Relaxed structures: YScRhNi

One point defect at a time was put into YScRhNi: Rh-on-Y antisite; Sc-on-Rh antisite. The perfect cell has 32 atoms. Its lattice was held, and the atoms relaxed.

A neutral Rh-on-Y antisite in YScRhNi (F-43m), 32-atom cell, relaxed in r2SCAN:
{"group": "F-43m", "cell": {"a": 13.186}, "sites": [["Ni", "16e", 0.1214, 0.1214, 0.1214], ["Ni", "16e", 0.1253, 0.1253, 0.6253], ["Rh", "4a", 0, 0, 0], ["Rh", "16e", 0.1253, 0.1253, 0.3747], ["Rh", "16e", 0.126, 0.126, 0.874], ["Sc", "4c", 0.25, 0.25, 0.25], ["Sc", "4d", 0.25, 0.25, 0.75], ["Sc", "24f", 0, 0, 0.2306], ["Y", "4b", 0, 0, 0.5], ["Y", "24g", 0, 0.25, 0.25]]}

A neutral Sc-on-Rh antisite in YScRhNi (F-43m), 32-atom cell, relaxed in r2SCAN:
{"group": "F-43m", "cell": {"a": 13.186}, "sites": [["Ni", "4c", 0.25, 0.25, 0.25], ["Ni", "4d", 0.25, 0.25, 0.75], ["Ni", "24f", 0, 0, 0.2391], ["Rh", "4b", 0, 0, 0.5], ["Rh", "24g", 0.001, 0.25, 0.75], ["Sc", "4a", 0, 0, 0], ["Sc", "16e", 0.1243, 0.1243, 0.3757], ["Sc", "16e", 0.1314, 0.1314, 0.8686], ["Y", "16e", 0.1236, 0.1236, 0.6236], ["Y", "16e", 0.1299, 0.1299, 0.1299]]}
